Relaxed structures: TaSi2

The outermost plane of Ta on both faces of a (001) film of TaSi2 was replaced by Zr, Nb or Hf. The film has 12 atoms in its cell. They relaxed, at the in-plane lattice that an earlier step gave it.

A (001) film of TaSi2, about 9 Å thick, relaxed in PBE (VASP):
12
Lattice="4.8969 0 0 -2.3538 4.1848 0 0 0 19.4961" pbc="T T F"
Si 3.727 0.618 6.358
Si -1.184 3.567 6.358
Ta 1.272 2.092 6.555
Si 2.582 1.431 8.628
Si -0.039 2.754 8.628
Ta 0 0 8.674
Ta 2.448 0 10.822
Si 0.133 1.431 10.868
Si 2.41 2.754 10.868
Ta -1.177 2.092 12.941
Si 1.279 0.618 13.139
Si 1.265 3.567 13.139

A (001) film of TaSi2, about 9 Å thick, with Zr for the outermost Ta, relaxed in PBE (VASP):
12
Lattice="4.8969 0 0 -2.3538 4.1848 0 0 0 19.7374" pbc="T T F"
Zr 1.272 2.092 6.428
Si 3.696 0.675 6.585
Si -1.153 3.51 6.585
Si 2.556 1.446 8.726
Si -0.013 2.739 8.726
Ta 0 0 8.833
Ta 2.448 0 10.905
Si 0.108 1.446 11.012
Si 2.436 2.739 11.012
Si 1.247 0.675 13.152
Si 1.296 3.51 13.152
Zr -1.177 2.092 13.31

A (001) film of TaSi2, about 9 Å thick, with Nb for the outermost Ta, relaxed in PBE (VASP):
12
Lattice="4.8969 0 0 -2.3538 4.1848 0 0 0 19.7374" pbc="T T F"
Si 3.699 0.654 6.545
Si -1.156 3.53 6.545
Nb 1.272 2.092 6.644
Si 2.574 1.443 8.73
Si -0.031 2.742 8.73
Ta 0 0 8.824
Ta 2.448 0 10.913
Si 0.126 1.443 11.007
Si 2.418 2.742 11.007
Nb -1.177 2.092 13.093
Si 1.251 0.654 13.193
Si 1.292 3.53 13.193

A (001) film of TaSi2, about 9 Å thick, with Hf for the outermost Ta, relaxed in PBE (VASP):
12
Lattice="4.8969 0 0 -2.3538 4.1848 0 0 0 19.7374" pbc="T T F"
Hf 1.272 2.092 6.479
Si 3.704 0.668 6.55
Si -1.161 3.517 6.55
Si 2.565 1.435 8.733
Si -0.022 2.749 8.733
Ta 0 0 8.813
Ta 2.448 0 10.925
Si 0.116 1.435 11.005
Si 2.427 2.749 11.005
Si 1.255 0.668 13.187
Si 1.288 3.517 13.187
Hf -1.177 2.092 13.259
